Monoclinic LiCuV2O6 from first principles

The starting structure is that of LiAsO3 (C2/c), with As replaced by V, and the Li on one of its sites replaced by Cu.

VASP relaxed the atoms and the lattice in PBE+U, with PBE PAW potentials (Li_sv, O, V_pv, Cu), a 520 eV cutoff, Gaussian smearing of 0.05 eV, U = 3.25 eV on V d and 3×3×5 k-points along the computed cell's own vectors. r2SCAN was run once at that geometry, with no U, from the same starting spins. The spins are collinear and spin–orbit coupling is left out, so no moment has an orbital part. An atom's moment is the part within a sphere round it, so the atoms' moments needn't add up to the cell's.

Computing times, on virtual CPUs of a shared Intel Xeon server
Method | k-points | Work | Runs | Total CPU time
PBE+U (VASP) | 3×3×5 | 1 cell of 20 atoms, relaxed | 8 | 6.6 h
r2SCAN (VASP) | 3×3×5 | 1 cell of 20 atoms, fixed geometry | 1 | 70 min
A total includes any relaxation, mostly from another method's geometry, and further runs for band edges, spin states, other properties or references, whose cells and meshes can differ.

The atoms moved far, or the cell changed much in shape, as it relaxed. So its bonds may not be those of the starting structure. The PBE+U formation energy is against the pure elements, each relaxed by the same method but with no U on V. It includes the fitted corrections of Wang et al. (2021) that the Materials Project uses: −0.687 eV for each O and −1.700 eV for each V. In a test on known compounds, such values lay typically 0.05 eV per atom from measured enthalpies, and over 0.18 in one case of ten. It doesn't show whether the crystal is stable against other compounds.

Net spin moment of the 20-atom cell: PBE+U gives 0.00 μB, r2SCAN gives 0.00 μB
Formation energy: PBE+U gives −2.147 eV/atom
Volume: PBE+U gives 16.47 Å³ per atom

In PBE+U the state given has no atom with a moment of 0.1 μB or more, and a gap at the computed k-points. Its spins started with sizes of 3 μB on V and 1 μB on Cu. The crystal was first relaxed from a start with parallel spins, and two other patterns of signs were then tried at that geometry. Both ended with much the same moments as the first. An order that wasn't tried may lie lower. The relaxation kept the symmetry of the atoms and their starting spins. Any distortions of under 0.02 Å were then averaged out.

The crystal is monoclinic (C2/c). Its 20-atom cell in POSCAR format:
LiCuV2O6
1.0
5.5589 -5.9832 -0.5109
5.5589 5.9832 -0.5109
-2.4571 0 5.1785
Li O V Cu
2 12 4 2
Direct
0.2423 0.7577 0.25
0.7577 0.2423 0.75
0.7199 0.7514 0.5263
0.2693 0.9424 0.6058
0.4273 0.7831 0.1042
0.2801 0.2486 0.4737
0.0576 0.7307 0.8942
0.5727 0.2169 0.8958
0.9424 0.2693 0.1058
0.2486 0.2801 0.9737
0.7831 0.4273 0.6042
0.7514 0.7199 0.0263
0.7307 0.0576 0.3942
0.2169 0.5727 0.3958
0.8315 0.6549 0.7597
0.1685 0.3451 0.2403
0.3451 0.1685 0.7403
0.6549 0.8315 0.2597
0.7574 0.2426 0.25
0.2426 0.7574 0.75

Spin moments in μB, in the same order of atoms:
PBE+U: 0.00 0.00 0.00 0.00 0.00 0.00 0.00 0.00 0.00 0.00 0.00 0.00 0.00 0.00 0.00 0.00 0.00 0.00 0.00 0.00
r2SCAN: 0.00 0.00 0.00 0.00 0.00 0.00 0.00 0.00 0.00 0.00 0.00 0.00 0.00 0.00 0.00 0.00 0.00 0.00 0.00 0.00